Relaxed structures: Sr2SnGe2

One point defect at a time was put into Sr2SnGe2: Sn-on-Ge antisite; Sn vacancy. The perfect cell has 30 atoms. Its lattice was held, and the atoms relaxed.

A neutral Sn-on-Ge antisite in Sr2SnGe2 (P4/mbm), 30-atom cell, relaxed in r2SCAN (doubtful: the cell's symmetry or starting geometry may have kept it from a lower structure):
{"group": "Amm2", "cell": {"a": 14.216, "b": 10.825, "c": 10.825}, "sites": [["Ge", "2a", 0, 0, 0.1248], ["Ge", "4c", 0.3341, 0, 0.1155], ["Ge", "4c", 0.3341, 0, 0.8848], ["Ge", "4d", 0, 0.1157, 0.5008], ["Ge", "8f", 0.3353, 0.1154, 0.4975], ["Sn", "2a", 0, 0, 0.8783], ["Sn", "4d", 0, 0.244, 0.2492], ["Sn", "8f", 0.3345, 0.2491, 0.251], ["Sr", "2b", 0.5, 0, 0.3195], ["Sr", "2b", 0.5, 0, 0.679], ["Sr", "4c", 0.1685, 0, 0.3218], ["Sr", "4c", 0.1724, 0, 0.6749], ["Sr", "4e", 0.5, 0.1792, 0.0002], ["Sr", "8f", 0.17, 0.1811, 0.0025]]}

A neutral Sn-on-Ge antisite in Sr2SnGe2 (P4/mbm), 30-atom cell, relaxed in PBEsol (doubtful: the cell's symmetry or starting geometry may have kept it from a lower structure):
{"group": "Amm2", "cell": {"a": 14.097, "b": 10.668, "c": 10.668}, "sites": [["Ge", "2a", 0, 0, 0.1275], ["Ge", "4c", 0.334, 0, 0.8822], ["Ge", "4c", 0.3341, 0, 0.1181], ["Ge", "4d", 0, 0.1185, 0.5008], ["Ge", "8f", 0.3355, 0.1181, 0.4983], ["Sn", "2a", 0, 0, 0.8763], ["Sn", "4d", 0, 0.2441, 0.2486], ["Sn", "8f", 0.3344, 0.2497, 0.2504], ["Sr", "2b", 0.5, 0, 0.3211], ["Sr", "2b", 0.5, 0, 0.6779], ["Sr", "4c", 0.1687, 0, 0.3234], ["Sr", "4c", 0.1721, 0, 0.6735], ["Sr", "4e", 0.5, 0.1777, 0], ["Sr", "8f", 0.1699, 0.1795, 0.0022]]}

A neutral Sn vacancy in Sr2SnGe2 (P4/mbm), 30-atom cell, relaxed in r2SCAN (doubtful: the cell's symmetry or starting geometry may have kept it from a lower structure):
{"group": "P4/m", "cell": {"a": 7.655, "c": 14.216}, "sites": [["Ge", "4j", 0.1149, 0.3848, 0], ["Ge", "8l", 0.1149, 0.3856, 0.3326], ["Sn", "1c", 0.5, 0.5, 0], ["Sn", "2g", 0, 0, 0.3295], ["Sn", "2h", 0.5, 0.5, 0.3319], ["Sr", "4k", 0.1789, 0.6816, 0.5], ["Sr", "8l", 0.1805, 0.6784, 0.1637]]}

A neutral Sn vacancy in Sr2SnGe2 (P4/mbm), 30-atom cell, relaxed in PBEsol (doubtful: the cell's symmetry or starting geometry may have kept it from a lower structure):
{"group": "P4/m", "cell": {"a": 7.544, "c": 14.097}, "sites": [["Ge", "4j", 0.1173, 0.3819, 0], ["Ge", "8l", 0.1177, 0.383, 0.3327], ["Sn", "1c", 0.5, 0.5, 0], ["Sn", "2g", 0, 0, 0.3301], ["Sn", "2h", 0.5, 0.5, 0.3318], ["Sr", "4k", 0.1772, 0.68, 0.5], ["Sr", "8l", 0.1788, 0.677, 0.1637]]}
